Crystal record: GeSSe (P3m1)

This crystal was derived from SnSSe (P3m1; itself made from SnS2 by substitution) by replacing Sn by Ge.

We optimised the atoms and lattice with plane-wave PBE+D3(BJ) in GPAW, keeping the symmetry. For comparison we relaxed it with the machine-learned potential PET-MAD-S 1.6+D3(BJ) and r2SCAN+rVV10 (VASP).

Computing times, on virtual CPUs of a shared server
Method | k-points | One run
PBE+D3(BJ) (GPAW) | 13×13×7 | 54 s on 2 CPUs
r2SCAN+rVV10 (VASP) | 13×13×7 | not given
PET-MAD-S 1.6+D3(BJ) | n/a | under 1 s on 1 CPU
One run is the wall time to compute the 3-atom cell from scratch, at fixed geometry with those k-points, plus any analysis of its bands, orbitals and charges, which differs between methods.

The formation energy's elemental references include the S8 molecule.

data_GeSSe
_symmetry_space_group_name_H-M 'P3m1'
_symmetry_Int_Tables_number 156
_cell_length_a 3.506
_cell_length_b 3.506
_cell_length_c 5.852
_cell_angle_alpha 90
_cell_angle_beta 90
_cell_angle_gamma 120
loop_
_atom_site_label
_atom_site_fract_x
_atom_site_fract_y
_atom_site_fract_z
S1 0.3333 0.6667 0.2445
Se1 0.6667 0.3333 0.7474
Ge1 0 0 0.0081

Ge has 3 S at 2.45 and 3 Se at 2.53 Å.

Band gap (eV): PBE+D3(BJ) gives 0.00, r2SCAN+rVV10 gives 0.31
Formation energy (eV/atom): PBE+D3(BJ) gives −0.251, PET-MAD-S 1.6+D3(BJ) gives −0.257
Volume per atom (Å³): PBE+D3(BJ) gives 20.76, PET-MAD-S 1.6+D3(BJ) gives 21.20, r2SCAN+rVV10 gives 21.40
Bulk modulus (GPa): PBE+D3(BJ) gives 40, PET-MAD-S 1.6+D3(BJ) gives 40
Harmonic-mean electron mass (m_e): r2SCAN+rVV10 gives 0.319
Shear modulus (GPa): PBE+D3(BJ) gives 23, PET-MAD-S 1.6+D3(BJ) gives 20

It has no band gap in PBE+D3(BJ).

At 0 K, PBE+D3(BJ) finds no imaginary vibration at the zone centre.